Rb2KMnO3 (C2/m)

The starting structure is that of Rb3InO3 (C2/m), with In replaced by Mn, and the Rb on one of its sites replaced by K.

Method
VASP relaxed the atoms and the lattice in PBE+U, with PBE PAW potentials (O, K_sv, Mn_pv, Rb_sv), a 520 eV cutoff, Gaussian smearing of 0.05 eV, U = 3.9 eV on Mn d and 4×4×4 k-points along the computed cell's own vectors. r2SCAN was run once at that geometry, with no U, from the same starting spins. The spins are collinear and spin–orbit coupling is left out, so no moment has an orbital part. An atom's moment is the part within a sphere round it, so the atoms' moments needn't add up to the cell's. In a test, such moments on V to Ni lay typically 0.2 to 0.4 μB from measured ordered moments. In a test, a search of spin orders like the one below ended with antiparallel spins for three in four known antiferromagnets, and with parallel ones for seven in eight ferromagnets.

Computing times, on virtual CPUs of a shared Intel Xeon server
Method | k-points | Work | Runs | Total CPU time
PBE+U (VASP) | 4×4×4 | 1 cell of 14 atoms, relaxed | 9 | 3.2 h
r2SCAN (VASP) | 4×4×4 | 1 cell of 14 atoms, fixed geometry | 1 | 32 min
A total includes any relaxation, mostly from another method's geometry, and further runs for band edges, spin states, other properties or references, whose cells and meshes can differ.

A machine-learned potential finds that the relaxed structure, once disturbed, distorts and gains about 27 meV per atom or more. The PBE+U formation energy is against the pure elements, each relaxed by the same method but with no U on Mn. It includes the fitted corrections of Wang et al. (2021) that the Materials Project uses: −0.687 eV for each O and −1.668 eV for each Mn. In a test on known compounds, such values lay typically 0.05 eV per atom from measured enthalpies, and over 0.18 in one case of ten. It doesn't show whether the crystal is stable against other compounds.

Results
Net spin moment of the 14-atom cell: PBE+U gives 0.00 μB, r2SCAN gives 0.00 μB
Formation energy: PBE+U gives −1.655 eV/atom
Volume: PBE+U gives 20.38 Å³ per atom

In PBE+U the state given has antiparallel spins that cancel, and a gap at the computed k-points. Its spins started with sizes of 5 μB on Mn. The crystal was first relaxed from a start with parallel spins, and two other patterns of signs were then tried at that geometry. The lower lay 46 meV per atom of Mn below the first state, so it was relaxed in its turn and is the one given. The first had parallel spins, with a net moment of 8.00 μB for this cell. An order that wasn't tried may lie lower. The relaxation kept the symmetry of the atoms and their starting spins. Any distortions of under 0.02 Å were then averaged out.

Structure
The crystal is monoclinic (C2/m). Its 14-atom cell in POSCAR format:
Rb2KMnO3
1.0
3.6956 -5.7448 -0.0277
3.6956 5.7448 -0.0277
-1.3318 0 6.7306
O K Mn Rb
6 2 2 4
Direct
0.8937 0.8937 0.1547
0.5751 0.8291 0.7244
0.8291 0.5751 0.7244
0.4249 0.1709 0.2756
0.1709 0.4249 0.2756
0.1063 0.1063 0.8453
0.6278 0.6278 0.3599
0.3722 0.3722 0.6401
0.8251 0.8251 0.8593
0.1749 0.1749 0.1407
0.814 0.186 0.5
0.186 0.814 0.5
0.2686 0.7314 0
0.7314 0.2686 0

Spin moments in μB, in the same order of atoms:
PBE+U: −0.03 −0.03 −0.03 0.03 0.03 0.03 0.00 0.00 3.75 −3.75 0.00 0.00 0.00 0.00
r2SCAN: −0.02 0.02 0.02 −0.02 −0.02 0.02 0.00 0.00 3.53 −3.53 0.00 0.00 0.00 0.00